Relaxed structures: RbKH2

In RbKH2, every Rb atom was replaced by Na or Cs. Each began in the structure of RbKH2, and the atoms and the lattice relaxed within its symmetry.

RbKH2 (R3m), relaxed in PBEsol (our DFT code):
{"group": "R3m", "cell": {"a": 3.975, "c": 20.784}, "sites": [["H", "3a", 0, 0, 0.5813], ["H", "3a", 0, 0, 0.7559], ["K", "3a", 0, 0, 0.1696], ["Rb", "3a", 0, 0, 0.0004]]}

RbKH2 (R3m), relaxed in MS2 (GPAW):
{"group": "R3m", "cell": {"a": 4.013, "c": 20.982}, "sites": [["H", "3a", 0, 0, 0.5809], ["H", "3a", 0, 0, 0.7563], ["K", "3a", 0, 0, 0.1695], ["Rb", "3a", 0, 0, 0.0004]]}

RbKH2 (R3m), relaxed in vdW-DF (SIESTA):
{"group": "R3m", "cell": {"a": 4.104, "c": 21.511}, "sites": [["H", "3a", 0, 0, 0.5809], ["H", "3a", 0, 0, 0.7564], ["K", "3a", 0, 0, 0.1698], ["Rb", "3a", 0, 0, 0.0001]]}

NaKH2 (R3m), unstable to distortion according to a learned potential, relaxed in PBEsol (our DFT code):
{"group": "R3m", "cell": {"a": 3.579, "c": 19.336}, "sites": [["H", "3a", 0, 0, 0.5917], ["H", "3a", 0, 0, 0.7454], ["K", "3a", 0, 0, 0.1696], ["Na", "3a", 0, 0, 0.0004]]}

NaKH2 (R3m), unstable to distortion according to a learned potential, relaxed in MS2 (GPAW):
{"group": "R3m", "cell": {"a": 3.58, "c": 19.371}, "sites": [["H", "3a", 0, 0, 0.2551], ["H", "3a", 0, 0, 0.4077], ["K", "3a", 0, 0, 0.8305], ["Na", "3a", 0, 0, 0.9995]]}

NaKH2 (R3m), unstable to distortion according to a learned potential, relaxed in vdW-DF (SIESTA):
{"group": "R3m", "cell": {"a": 3.683, "c": 19.796}, "sites": [["H", "3a", 0, 0, 0.5919], ["H", "3a", 0, 0, 0.7456], ["K", "3a", 0, 0, 0.1695], ["Na", "3a", 0, 0, 0.0003]]}

CsKH2 (R3m), relaxed in PBEsol (our DFT code):
{"group": "R3m", "cell": {"a": 4.076, "c": 21.42}, "sites": [["Cs", "3a", 0, 0, 0.0004], ["H", "3a", 0, 0, 0.5774], ["H", "3a", 0, 0, 0.7596], ["K", "3a", 0, 0, 0.1698]]}

CsKH2 (R3m), relaxed in MS2 (GPAW):
{"group": "R3m", "cell": {"a": 4.13, "c": 21.683}, "sites": [["Cs", "3a", 0, 0, 0.0004], ["H", "3a", 0, 0, 0.5769], ["H", "3a", 0, 0, 0.7602], ["K", "3a", 0, 0, 0.1697]]}

CsKH2 (R3m), relaxed in vdW-DF (SIESTA):
{"group": "R3m", "cell": {"a": 4.239, "c": 22.237}, "sites": [["Cs", "3a", 0, 0, 0.0001], ["H", "3a", 0, 0, 0.577], ["H", "3a", 0, 0, 0.7601], ["K", "3a", 0, 0, 0.17]]}

CsKH2 (R3m), held on the lattice of RbKH2, relaxed in r2SCAN (our DFT code):
{"group": "R3m", "cell": {"a": 4.02, "c": 21.027}, "sites": [["Cs", "3a", 0, 0, 0.9996], ["H", "3a", 0, 0, 0.239], ["H", "3a", 0, 0, 0.4239], ["K", "3a", 0, 0, 0.8303]]}

CsKH2 (R3m), held on the lattice of RbKH2, relaxed in PBEsol (our DFT code):
{"group": "R3m", "cell": {"a": 3.975, "c": 20.784}, "sites": [["Cs", "3a", 0, 0, 0.0003], ["H", "3a", 0, 0, 0.5769], ["H", "3a", 0, 0, 0.7601], ["K", "3a", 0, 0, 0.1699]]}

CsKH2 (R3m), held on the lattice of RbKH2, relaxed in MS2 (GPAW):
{"group": "R3m", "cell": {"a": 4.014, "c": 20.982}, "sites": [["Cs", "3a", 0, 0, 0.0004], ["H", "3a", 0, 0, 0.5763], ["H", "3a", 0, 0, 0.7607], ["K", "3a", 0, 0, 0.1698]]}

CsKH2 (R3m), held on the lattice of RbKH2, relaxed in vdW-DF (SIESTA):
{"group": "R3m", "cell": {"a": 4.104, "c": 21.51}, "sites": [["Cs", "3a", 0, 0, 0.9999], ["H", "3a", 0, 0, 0.2393], ["H", "3a", 0, 0, 0.4237], ["K", "3a", 0, 0, 0.83]]}
